Relaxed structures: LaAgF4

Films of LaAgF4 with (11-20) faces were cut to different thicknesses. Each has the bulk's composition, and bare surfaces. Indices refer to the conventional cell of the ordered crystal (R-3m). On the cubic axes of the simpler crystal in which Ag and La aren't told apart, (11-20) is of the type {110}. The in-plane lattice was held at the bulk's, and all atoms relaxed.

The (11-20) surface of LaAgF4 (R-3m), 4.1 Å film, relaxed in PBEsol (Quantum ESPRESSO):
12
Lattice="6.89 0 0 -2.4952 6.7343 0 0 0 15.0732" pbc="T T F"
Ag 3.445 0 5.636
F 4.26 1.912 5.641
F 0.135 4.822 5.641
F 0.335 1.609 6.626
F 4.059 5.125 6.626
La -1.248 3.367 6.772
La 0 0 8.301
F 5.307 1.758 8.447
F -0.912 4.976 8.447
F 1.383 1.455 9.432
Ag 2.197 3.367 9.437
F 3.012 5.279 9.432

The (11-20) surface of LaAgF4 (R-3m), 6.2 Å film, relaxed in PBEsol (Quantum ESPRESSO):
18
Lattice="6.89 0 0 -2.4952 6.7343 0 0 0 17.1463" pbc="T T F"
F 3.663 2.306 6.247
F 0.732 4.428 6.247
F 6.05 1.08 6.631
La -1.248 3.367 6.561
F -1.656 5.654 6.631
Ag 3.445 0 6.705
La 0 0 8.573
F 2.124 0.974 8.573
F -0.149 2.676 8.573
Ag 2.197 3.367 8.573
F 4.544 4.058 8.573
F 2.271 5.76 8.573
Ag 3.445 0 10.442
F 6.05 1.08 10.516
F -1.656 5.654 10.516
La -1.248 3.367 10.586
F 3.663 2.306 10.9
F 0.732 4.428 10.9

The (11-20) surface of LaAgF4 (R-3m), 8.3 Å film, relaxed in PBEsol (Quantum ESPRESSO):
24
Lattice="6.89 0 0 -2.4952 6.7343 0 0 0 19.2195" pbc="T T F"
F 6.116 1.114 6.431
F -1.721 5.62 6.431
F 3.605 2.332 6.591
F 0.79 4.403 6.591
La -1.248 3.367 6.696
Ag 3.445 0 6.864
La 0 0 8.376
Ag 2.197 3.367 8.536
F 2.098 0.865 8.656
F -0.306 2.464 8.654
F 4.7 4.27 8.654
F 2.297 5.869 8.656
F 5.948 0.903 10.565
F 3.544 2.502 10.563
F 0.851 4.233 10.563
F -1.553 5.832 10.565
Ag 3.445 0 10.683
La -1.248 3.367 10.843
Ag 2.197 3.367 12.355
La 0 0 12.524
F 2.038 1.035 12.628
F 2.357 5.699 12.628
F -0.474 2.253 12.789
F 4.868 4.481 12.789
